Relaxed structures: Zr2N2S

Shear strain was applied to Zr2N2S between [1-100] and [11-20]. The strain is the decrease of the right angle between them, in hundredths of a radian. Only the atoms relaxed in the strained cells.

Zr2N2S (P63/mmc), relaxed in LDA:
{"group": "P6_3/mmc", "cell": {"a": 3.571, "c": 12.622}, "sites": [["N", "4f", "1/3", "2/3", 0.0683], ["S", "2b", 0, 0, 0.25], ["Zr", "4f", "1/3", "2/3", 0.6029]]}

Zr2N2S (P63/mmc), +0.75% shear strain between [1-100] and [11-20], relaxed in LDA:
{"group": "P2_1/m", "cell": {"a": 3.56, "b": 12.622, "c": 3.571, "beta": 119.68}, "sites": [["N", "4f", 0.3333, 0.5683, 0.668], ["S", "2e", 0, 0.75, 0.0004], ["Zr", "4f", 0.3333, 0.1029, 0.6668]]}

Zr2N2S (P63/mmc), +0.75% shear strain between [1-100] and [11-20], relaxed in r2SCAN:
{"group": "P2_1/m", "cell": {"a": 3.605, "b": 12.87, "c": 3.617, "beta": 119.68}, "sites": [["N", "4f", 0.3333, 0.5676, 0.668], ["S", "2e", 0, 0.75, 0.0009], ["Zr", "4f", 0.3333, 0.1021, 0.6666]]}

Zr2N2S (P63/mmc), +1.5% shear strain between [1-100] and [11-20], relaxed in LDA:
{"group": "P2_1/m", "cell": {"a": 3.548, "b": 12.622, "c": 3.571, "beta": 119.35}, "sites": [["N", "4f", 0.3333, 0.5683, 0.6693], ["S", "2e", 0.0001, 0.75, 0.0009], ["Zr", "4f", 0.3333, 0.1029, 0.6668]]}

Zr2N2S (P63/mmc), +1.5% shear strain between [1-100] and [11-20], relaxed in r2SCAN:
{"group": "P2_1/m", "cell": {"a": 3.594, "b": 12.87, "c": 3.617, "beta": 119.35}, "sites": [["N", "4f", 0.3333, 0.5676, 0.6693], ["S", "2e", 0.0001, 0.75, 0.0019], ["Zr", "4f", 0.3333, 0.1021, 0.6666]]}

Zr2N2S (P63/mmc), +2.25% shear strain between [1-100] and [11-20], relaxed in LDA:
{"group": "P2_1/m", "cell": {"a": 3.537, "b": 12.622, "c": 3.572, "beta": 119.03}, "sites": [["N", "4f", 0.3332, 0.5683, 0.6706], ["S", "2e", 0.0002, 0.75, 0.0014], ["Zr", "4f", 0.3333, 0.1029, 0.6669]]}

Zr2N2S (P63/mmc), +2.25% shear strain between [1-100] and [11-20], relaxed in r2SCAN:
{"group": "P2_1/m", "cell": {"a": 3.582, "b": 12.87, "c": 3.617, "beta": 119.03}, "sites": [["N", "4f", 0.3332, 0.5676, 0.6706], ["S", "2e", 0.0002, 0.75, 0.0028], ["Zr", "4f", 0.3333, 0.1021, 0.6666]]}
